Relaxed structures: In4Ga2P3Sb3

One point defect at a time was put into In4Ga2P3Sb3: Ga vacancy (next to 3 P and 1 Sb); In vacancy (site 1 of 4); In vacancy (site 4 of 4). The perfect cell has 36 atoms. Its lattice was held, and the atoms relaxed.

In4Ga2P3Sb3 (P1), relaxed in r2SCAN:
36
Lattice="-2.0022 4.2875 8.4295 -9.3776 6.4313 0.0314 -9.3776 -6.4313 0.0314" pbc="T T T"
Sb -7.902 -4.288 0.536
Sb -7.902 0 0.536
Sb -7.902 4.287 0.536
In -12.854 0 1.616
In -3.476 2.144 1.585
In -12.854 4.288 1.616
P -11.468 -2.144 1.817
P -2.09 0 1.785
P -11.468 2.144 1.817
Ga -6.691 0 2.944
Ga -6.691 4.288 2.944
Ga -16.069 2.144 2.975
P -14.8 0 3.316
P -5.423 2.144 3.284
P -14.8 4.288 3.316
In -10.534 -2.144 4.179
In -10.534 2.143 4.179
In -10.534 6.431 4.179
Sb -8.826 0 4.482
Sb -18.203 2.143 4.513
Sb -8.826 4.287 4.482
Ga -13.727 0 5.496
Ga -4.35 2.144 5.465
Ga -13.727 4.288 5.496
P -12.487 -2.144 5.881
P -12.487 2.144 5.881
P -12.487 6.431 5.881
In -7.907 0 7.056
In -17.285 2.144 7.088
In -7.907 4.287 7.056
Sb -6.211 2.144 7.333
Sb -6.211 6.431 7.333
Sb -15.589 4.287 7.364
In -11.638 2.144 8.405
In -2.26 4.287 8.373
In -11.638 6.431 8.405

In4Ga2P3Sb3 (P1), relaxed in PBEsol:
36
Lattice="-1.9882 4.2611 8.3904 -9.3384 6.3916 0.025 -9.3384 -6.3916 0.025" pbc="T T T"
Sb -7.875 -4.261 0.54
Sb -7.875 0 0.54
Sb -7.875 4.261 0.54
In -12.802 0 1.6
In -3.464 2.131 1.575
In -12.802 4.261 1.6
P -11.419 -2.13 1.797
P -2.081 0 1.772
P -11.419 2.131 1.797
Ga -6.648 0.001 2.93
Ga -6.648 4.262 2.93
Ga -15.987 2.131 2.955
P -14.735 0.001 3.292
P -5.397 2.131 3.267
P -14.735 4.262 3.292
In -10.489 -2.131 4.15
In -10.489 2.13 4.15
In -10.489 6.391 4.15
Sb -8.783 0 4.453
Sb -18.121 2.13 4.478
Sb -8.783 4.261 4.453
Ga -4.318 2.131 5.435
Ga -13.657 0 5.46
Ga -13.657 4.261 5.46
P -12.43 -2.131 5.847
P -12.43 2.131 5.847
P -12.43 6.392 5.847
In -7.881 -0.001 7.023
In -17.22 2.13 7.048
In -7.881 4.261 7.023
Sb -6.179 2.13 7.294
Sb -15.517 4.261 7.319
Sb -6.179 6.391 7.294
In -2.25 4.261 8.328
In -11.589 2.131 8.353
In -11.589 6.392 8.353

A neutral Ga vacancy (next to 3 P and 1 Sb) in In4Ga2P3Sb3 (P1), 36-atom cell, relaxed in r2SCAN:
35
Lattice="-2.0022 4.2875 8.4295 -9.3776 6.4313 0.0314 -9.3776 -6.4313 0.0314" pbc="T T T"
In -9.665 2.19 0.04
Sb -7.901 0.042 0.531
Sb -7.839 4.287 0.478
Sb -7.96 -4.286 0.626
In -3.768 2.303 1.39
In -12.821 0.007 1.624
In -12.948 4.356 1.619
P -2.261 0.149 1.699
P -11.534 2.214 1.845
P -11.477 -2.179 1.866
Ga -6.768 0.02 2.979
Ga -6.841 4.252 2.964
Ga -16.177 2.174 3.102
P -14.861 -0.013 3.275
P -5.523 2.156 3.335
P -14.866 4.317 3.367
In -10.638 6.575 4.117
In -10.572 2.162 4.215
In -10.488 -2.263 4.257
Sb -8.896 -0.012 4.541
Sb -8.944 4.389 4.538
Sb -18.105 2.053 4.915
Ga -4.457 2.097 5.523
Ga -13.824 4.346 5.568
Sb -14.039 -0.035 5.733
P -12.5 -2.25 5.919
P -12.518 2.224 5.925
P -12.555 6.455 5.927
In -7.946 -0.076 7.135
In -7.832 4.736 7.082
Sb -6.39 2.288 7.336
Sb -15.722 4.031 7.408
In -16.848 1.304 7.508
In -11.644 2.173 8.447
In -2.291 4.271 8.426

A neutral Ga vacancy (next to 3 P and 1 Sb) in In4Ga2P3Sb3 (P1), 36-atom cell, relaxed in PBEsol:
35
Lattice="-1.9882 4.2611 8.3904 -9.3384 6.3916 0.025 -9.3384 -6.3916 0.025" pbc="T T T"
In -9.607 2.189 0.028
Sb -7.766 4.272 0.44
Sb -7.854 0.042 0.512
Sb -7.949 -4.255 0.635
In -3.742 2.259 1.38
In -12.78 0.012 1.613
In -12.894 4.319 1.607
P -2.24 0.132 1.692
P -11.444 -2.169 1.841
P -11.473 2.198 1.825
Ga -6.799 4.234 2.934
Ga -6.728 0.018 2.953
Ga -16.113 2.163 3.093
P -14.811 -0.006 3.258
P -5.494 2.142 3.309
P -14.803 4.29 3.344
In -10.578 6.555 4.096
In -10.47 -2.246 4.229
In -10.535 2.155 4.198
Sb -8.862 -0.012 4.501
Sb -8.897 4.369 4.508
Sb -18.022 2.067 4.923
Ga -4.423 2.077 5.491
Ga -13.758 4.327 5.538
Sb -14.015 -0.022 5.727
P -12.48 2.218 5.894
P -3.126 4.154 5.865
P -12.486 6.414 5.896
In -7.763 4.698 7.039
In -7.944 -0.083 7.099
Sb -6.356 2.252 7.296
Sb -15.669 4.003 7.361
In -16.716 1.265 7.455
In -11.604 2.171 8.392
In -2.278 4.236 8.373

A neutral In vacancy (site 1 of 4) in In4Ga2P3Sb3 (P1), 36-atom cell, relaxed in r2SCAN:
35
Lattice="-2.0022 4.2875 8.4295 -9.3776 6.4313 0.0314 -9.3776 -6.4313 0.0314" pbc="T T T"
Sb -7.965 -0.001 0.535
Sb -7.997 -4.797 0.581
Sb -8.014 4.813 0.56
In -12.794 -0.005 1.598
In -3.433 2.023 1.628
P -1.894 0.014 1.712
In -12.781 4.414 1.661
P -11.457 -2.204 1.763
P -11.457 2.194 1.822
Ga -6.699 -0.002 2.939
Ga -16.038 2.088 2.938
Ga -6.677 4.35 2.877
P -5.473 2.154 3.227
P -14.749 0.001 3.312
P -14.8 4.278 3.286
In -10.634 -2.184 4.17
In -10.504 2.143 4.183
In -10.622 6.471 4.162
Sb -8.818 -0.057 4.524
Sb -8.8 4.339 4.494
Sb -18.16 2.148 4.554
Ga -4.373 2.252 5.403
Ga -13.678 -0.11 5.467
Ga -13.701 4.282 5.474
P -12.47 -2.17 5.918
P -12.477 2.091 5.856
P -12.532 6.492 5.889
In -7.919 4.291 7.096
In -7.971 -0.026 7.158
In -17.345 2.167 7.194
Sb -15.555 4.287 7.338
Sb -6.201 6.448 7.346
Sb -6.218 2.127 7.359
In -11.631 1.952 8.367
In -11.654 6.627 8.394

A neutral In vacancy (site 1 of 4) in In4Ga2P3Sb3 (P1), 36-atom cell, relaxed in PBEsol:
35
Lattice="-1.9882 4.2611 8.3904 -9.3384 6.3916 0.025 -9.3384 -6.3916 0.025" pbc="T T T"
Sb -7.933 -0.001 0.542
Sb -8.037 -4.774 0.6
Sb -8.057 4.795 0.575
In -12.752 -0.004 1.572
In -3.395 2.001 1.612
In -12.705 4.394 1.641
P -11.407 -2.185 1.74
P -1.82 0.012 1.659
P -11.403 2.174 1.791
Ga -6.64 4.311 2.839
Ga -6.65 -0.002 2.928
Ga -15.963 2.089 2.898
P -5.431 2.137 3.203
P -14.693 0.001 3.279
P -14.724 4.256 3.25
In -10.593 -2.17 4.143
In -10.459 2.127 4.15
In -10.571 6.431 4.122
Sb -8.766 -0.061 4.512
Sb -18.069 2.139 4.534
Sb -8.747 4.31 4.471
Ga -13.608 -0.105 5.425
Ga -4.332 2.235 5.37
Ga -13.638 4.254 5.435
P -12.423 2.083 5.82
P -12.472 6.447 5.847
P -12.397 -2.154 5.919
In -7.876 4.262 7.074
In -7.983 -0.016 7.165
In -17.321 2.144 7.194
Sb -6.178 2.098 7.317
Sb -15.517 4.259 7.284
Sb -6.168 6.424 7.305
In -11.563 1.949 8.316
In -11.582 6.577 8.338

A neutral In vacancy (site 4 of 4) in In4Ga2P3Sb3 (P1), 36-atom cell, relaxed in r2SCAN:
35
Lattice="-2.0022 4.2875 8.4295 -9.3776 6.4313 0.0314 -9.3776 -6.4313 0.0314" pbc="T T T"
Sb -7.596 4.301 0.156
Sb -7.89 0.033 0.504
Sb -7.921 -4.328 0.653
In -12.856 -0.059 1.543
In -3.53 2.187 1.46
In -12.845 4.313 1.64
P -11.477 2.13 1.749
P -2.088 0.06 1.775
P -11.408 -2.186 1.854
Ga -6.691 4.298 2.764
Ga -6.681 -0.001 2.939
Ga -16.112 2.129 3.138
P -5.429 2.155 3.247
P -14.784 -0.011 3.291
P -14.798 4.286 3.337
In -10.562 2.117 4.149
In -10.52 6.595 4.224
In -10.488 -2.275 4.278
Sb -8.853 4.332 4.34
Sb -8.813 -0.035 4.538
Sb -17.96 2.127 5.148
Ga -13.779 0.012 5.516
Ga -4.375 2.15 5.458
Ga -13.779 4.272 5.548
P -12.522 -2.144 5.923
P -12.478 2.137 5.88
P -12.523 6.44 5.907
In -7.914 4.418 6.958
In -7.884 -0.144 7.159
Sb -6.453 6.862 7.182
Sb -6.266 2.166 7.333
Sb -15.798 3.832 7.281
In -11.602 2.131 8.396
In -2.211 4.177 8.396
In -11.572 6.555 8.397

A neutral In vacancy (site 4 of 4) in In4Ga2P3Sb3 (P1), 36-atom cell, relaxed in PBEsol:
35
Lattice="-1.9882 4.2611 8.3904 -9.3384 6.3916 0.025 -9.3384 -6.3916 0.025" pbc="T T T"
Sb -7.477 4.274 0.107
Sb -7.859 0.034 0.5
Sb -7.897 -4.303 0.656
In -3.519 2.162 1.437
In -12.81 -0.049 1.52
In -12.79 4.289 1.634
P -11.417 2.122 1.724
P -11.372 -2.172 1.83
P -2.061 0.056 1.758
Ga -6.638 4.271 2.734
Ga -6.643 -0.001 2.925
Ga -16.049 2.117 3.127
P -5.399 2.138 3.229
P -14.722 -0.007 3.271
P -14.74 4.259 3.318
In -10.526 2.105 4.125
In -10.449 -2.281 4.242
In -10.469 6.579 4.197
Sb -8.808 4.313 4.297
Sb -8.777 -0.042 4.517
Sb -17.858 2.124 5.171
Ga -4.343 2.133 5.43
Ga -13.729 0.011 5.494
Ga -13.734 4.248 5.529
P -12.467 -2.134 5.89
P -12.438 2.126 5.85
P -12.464 6.401 5.874
In -7.88 4.383 6.914
In -7.85 -0.139 7.134
Sb -6.465 6.836 7.147
Sb -15.778 3.781 7.24
Sb -6.231 2.151 7.3
In -11.564 2.119 8.344
In -2.179 4.127 8.342
In -11.501 6.538 8.339
